Relaxed structures: W3MoSe6Te2

The amount of P in W3MoSe6Te2 was varied, by putting it in place of one Se atom (site 1 of 6) in cells of 36 and 12 atoms. In each cell the atoms and the lattice relaxed.

P substituting for Se (site 1 of 6) in W3MoSe6Te2 (P3m1), 5.56% P, spin-polarized, relaxed in rev-vdW-DF2 (VASP):
{"group": "P31m", "cell": {"a": 5.822, "c": 26.451}, "sites": [["Mo", "3c", 0, 0.6667, 0.8688], ["P", "1a", 0, 0, 0.4423], ["Se", "1a", 0, 0, 0.806], ["Se", "1a", 0, 0, 0.9314], ["Se", "2b", "1/3", "2/3", 0.4486], ["Se", "2b", "1/3", "2/3", 0.8061], ["Se", "2b", "1/3", "2/3", 0.9314], ["Se", "3c", 0, 0.6663, 0.6871], ["Se", "3c", 0, 0.6666, 0.1902], ["Se", "3c", 0, 0.668, 0.5611], ["Te", "1a", 0, 0, 0.3138], ["Te", "2b", "1/3", "2/3", 0.3146], ["Te", "3c", 0, 0.6667, 0.0556], ["W", "1a", 0, 0, 0.1277], ["W", "1a", 0, 0, 0.6243], ["W", "2b", "1/3", "2/3", 0.1276], ["W", "2b", "1/3", "2/3", 0.624], ["W", "3c", 0, 0.6708, 0.3872]]}
